Relaxed structures: MoRuSi

Superlattices of MoRuSi and MoPtSi were built with (010) interfaces. Each has n planes of Ru and then n of Pt, and n was varied. Indices refer to the conventional cell of the ordered crystal (Pnma). Each stands free: its atoms and lattice relaxed, so the two kinds of layer share one in-plane lattice. The two pure crystals are given unstrained, in the same structure.

MoRuSi (Pnma), relaxed in HSE06:
{"group": "Pnma", "cell": {"a": 6.308, "b": 3.677, "c": 7.107}, "sites": [["Mo", "4c", 0.0216, 0.25, 0.8317], ["Ru", "4c", 0.1492, 0.25, 0.4384], ["Si", "4c", 0.2243, 0.75, 0.6269]]}

MoRuSi (Pnma), relaxed in HISS:
{"group": "Pnma", "cell": {"a": 6.297, "b": 3.654, "c": 7.081}, "sites": [["Mo", "4c", 0.0205, 0.25, 0.8318], ["Ru", "4c", 0.149, 0.25, 0.4373], ["Si", "4c", 0.2227, 0.75, 0.6267]]}

Mo2RuPtSi2 (Pmc21), 1 + 1 superlattice, relaxed in PBEsol:
{"group": "Pmc2_1", "cell": {"a": 3.863, "b": 7.109, "c": 6.11}, "sites": [["Mo", "2a", 0, 0.0785, 0.5289], ["Mo", "2b", 0.5, 0.4271, 0.4742], ["Pt", "2b", 0.5, 0.1829, 0.8516], ["Ru", "2a", 0, 0.3075, 0.1414], ["Si", "2a", 0, 0.3785, 0.7574], ["Si", "2b", 0.5, 0.1368, 0.2466]]}

Mo2RuPtSi2 (Pmc21), 1 + 1 superlattice, relaxed in HSE06:
{"group": "Pmc2_1", "cell": {"a": 3.833, "b": 7.09, "c": 6.162}, "sites": [["Mo", "2a", 0, 0.0816, 0.5295], ["Mo", "2b", 0.5, 0.4263, 0.4748], ["Pt", "2b", 0.5, 0.1833, 0.8522], ["Ru", "2a", 0, 0.3073, 0.1404], ["Si", "2a", 0, 0.3773, 0.7591], ["Si", "2b", 0.5, 0.1362, 0.2441]]}

Mo2RuPtSi2 (Pmc21), 1 + 1 superlattice, relaxed in HISS:
{"group": "Pmc2_1", "cell": {"a": 3.854, "b": 7.068, "c": 6.086}, "sites": [["Mo", "2a", 0, 0.0798, 0.5283], ["Mo", "2b", 0.5, 0.4334, 0.4787], ["Pt", "2b", 0.5, 0.1822, 0.8521], ["Ru", "2a", 0, 0.3094, 0.1399], ["Si", "2a", 0, 0.372, 0.7558], ["Si", "2b", 0.5, 0.1373, 0.2452]]}

Mo2RuPtSi2 (P21/c), 2 + 2 superlattice, relaxed in PBEsol:
{"group": "P2_1/c", "cell": {"a": 7.708, "b": 7.125, "c": 6.116, "beta": 90.16}, "sites": [["Mo", "4e", 0.1206, 0.6753, 0.4685], ["Mo", "4e", 0.3703, 0.1725, 0.0238], ["Pt", "4e", 0.3742, 0.5654, 0.1476], ["Ru", "4e", 0.1254, 0.0607, 0.3548], ["Si", "4e", 0.1218, 0.1241, 0.7407], ["Si", "4e", 0.3721, 0.6173, 0.7519]]}

Mo2RuPtSi2 (P21/c), 2 + 2 superlattice, relaxed in HSE06:
{"group": "P2_1/c", "cell": {"a": 7.552, "b": 7.102, "c": 6.268, "beta": 90.09}, "sites": [["Mo", "4e", 0.1194, 0.664, 0.47], ["Mo", "4e", 0.3723, 0.1594, 0.0247], ["Pt", "4e", 0.3745, 0.563, 0.1482], ["Ru", "4e", 0.1255, 0.0597, 0.3534], ["Si", "4e", 0.1214, 0.1293, 0.7297], ["Si", "4e", 0.3706, 0.6237, 0.7621]]}

MoPtSi (Pnma), relaxed in PBEsol:
{"group": "Pnma", "cell": {"a": 5.976, "b": 3.959, "c": 7.23}, "sites": [["Mo", "4c", 0.0286, 0.25, 0.8263], ["Pt", "4c", 0.1474, 0.25, 0.4299], ["Si", "4c", 0.2464, 0.25, 0.1149]]}

MoPtSi (Pnma), relaxed in HSE06:
{"group": "Pnma", "cell": {"a": 6.023, "b": 3.963, "c": 7.17}, "sites": [["Mo", "4c", 0.0322, 0.25, 0.8286], ["Pt", "4c", 0.1444, 0.25, 0.4328], ["Si", "4c", 0.2445, 0.25, 0.1155]]}

MoPtSi (Pnma), relaxed in HISS:
{"group": "Pnma", "cell": {"a": 6.053, "b": 3.932, "c": 7.118}, "sites": [["Mo", "4c", 0.0337, 0.25, 0.831], ["Pt", "4c", 0.1433, 0.25, 0.4347], ["Si", "4c", 0.2453, 0.25, 0.1169]]}
